Zr2TiNi (P4mm)

The starting structure is a calculated one from the Alexandria database (agm005793137).

Structure relaxed by PBEsol in our DFT code. Relaxed separately: the machine-learned potential MACE-MPA-0.

Computing times, on virtual CPUs of a shared AMD EPYC server
Method | k-points | One run
PBEsol (our DFT code) | 12×12×5 | 31 s on 1 CPU
r2SCAN (our DFT code) | 12×12×5 | 45 s on 1 CPU
mBEEF (VASP) | 12×12×5 | not given
HSE06 (our DFT code) | 10×10×4 | 1.7 min on 2 CPUs
HSEsol (our DFT code) | 10×10×4 | 85 s on 2 CPUs
RPA@r2SCAN (VASP) | n/a | not given
MACE-MPA-0 | n/a | under 1 s on 1 CPU
One run is the wall time to compute the 4-atom cell from scratch, at fixed geometry with those k-points, plus any analysis of its bands, orbitals and charges, which differs between methods. The RPA's time for a cell covers about twenty starts of its program, on the primitive cell and several k-meshes, which count as one run.

The properties listed below are for a state with no moment on Ni. The plasma energy is the unscreened one, from the bands' slopes on the Fermi surface, which was sampled on a fine grid of its own, and not on the k-mesh. It is not the plasmon's energy, which is shifted by transitions between bands. Among metals that have been measured, Drude fits to optical data mostly come within 10% of such values for simple and noble metals. They are up to about 40% lower for transition metals and their compounds, and lower still for strongly correlated ones. The mean over directions is a root mean square. The resistivity is only the part that phonons cause in a perfect, ordered crystal, by the Boltzmann equation with harmonic phonons and no thermal expansion. In tests, half of 74 compounds measured 1.1 to 2 times r2SCAN's value, or 1.2 to 2.1 times PBEsol's, in part from their defects. A quarter measured more, carbides often several times as much, and a few about a third less than was computed. With a mean free path under about 3 nm a real metal's resistivity begins to saturate. That is left out, and may be why PBEsol puts titanium's and vanadium's about 25% high. The mean over directions is the inverse of the mean conductivity, and is near a polycrystal's value.

The crystal is tetragonal (P4mm). Its primitive cell in POSCAR format:
Zr2TiNi
1.0
3.0771 0 0
0 3.0771 0
0 0 7.3894
Ti Ni Zr
1 1 2
Direct
0 0 0.5798
0.5 0.5 0.7565
0 0 0.9993
0.5 0.5 0.3089

At 0 K, PBEsol finds no imaginary vibration in a supercell of 128 atoms, though r2SCAN in our DFT code finds an imaginary vibration in a supercell of 128 atoms, which may only come from too few k-points. The RPA's numerical error is about 5 meV per atom in a crystal with a clear gap and 15 in one without, or at times three times that, so it doesn't resolve smaller differences. Its formation energies count from magnetic elements whose own energies can be 0.1 to 0.2 eV per atom off. In RPA@r2SCAN (VASP), at the PBEsol geometry and so with some strain energy, this crystal's formation energy from the elements is −0.150 eV/atom.

Method | Formation energy (eV/atom) | Volume per atom (Å³) | Resistivity from phonons at 300 K (mean over directions), in μΩ cm | Drude plasma energy (mean over directions), in eV
PBEsol | −0.199 | 17.49 | 70.2 | 3.64
MACE-MPA-0 | −0.174 | 18.20 | n/a | n/a

It has no band gap in PBEsol, and the states at the Fermi level are mainly Zr d and Ti d. It has none in HSE06 or HSEsol either.